PrFe2GaPb (I4mm)

PrFe2GaPb was built from PrFe2GaSb (I4mm; itself made from PrFe2Ge2 by substitution) by replacing Sb by P, then replacing P by Pb.

VASP relaxed the cell in LDA, with PBE PAW potentials (Fe, Ga_d, Pr_3, Pb_d), a 450 eV cutoff, Gaussian smearing of 0.1 eV. That geometry also served for LAK (VASP). A copy was also relaxed with the machine-learned potential SevenNet-l3i5.

Computing times, on virtual CPUs of a shared server
Method | k-points | One run
LDA (VASP) | 11×11×11 | 3.6 min on 2 CPUs
LAK (VASP) | 11×11×11 | 8.3 min on 4 CPUs
SevenNet-l3i5 | n/a | under 1 s on 1 CPU
One run is the wall time to compute the 5-atom cell from scratch, at fixed geometry with those k-points, plus any analysis of its bands, orbitals and charges, which differs between methods.

A machine-learned potential finds that this structure, once disturbed, distorts and gains at least 14 meV per atom. LDA: The 4f electrons are frozen in the core as in Pr3+, so there are no 4f levels or moments. LAK: The 4f electrons are frozen in the core as in Pr3+, so there are no 4f levels or moments. The density of states is a broadened average over interpolated bands, and can be 20% or more from the value at the Fermi level itself. Bulk PrFe2GaPb was computed with parallel spins. At its relaxed geometry under LDA, the lower of two antiparallel starts ends about 20 meV per magnetic atom lower, so the moment, gap and stability given are not the ground state's.

{"space_group": "I4mm (No. 107)", "abc_angstrom": [3.975, 3.975, 11.701], "angles": [90, 90, 90], "sites": [["Fe", "4b", 0, 0.5, 0.264], ["Ga", "2a", 0, 0, 0.3718], ["Pb", "2a", 0, 0, 0.6207], ["Pr", "2a", 0, 0, 0.9794]]}

Property | Method and value
Formation energy (eV/atom) | LDA gives −0.082, SevenNet-l3i5 gives −0.028
Spin moment per atom (μB) | LDA gives 0.64, LAK gives 0.96
Volume per atom (Å³) | LDA gives 18.49, SevenNet-l3i5 gives 20.12
Density of states at E_F (states/eV per atom) | LDA gives 0.98, LAK gives 0.55

It has no band gap in LDA, and the states at the Fermi level are mainly Fe d.

At 0 K, SevenNet-l3i5 finds it unstable against strain.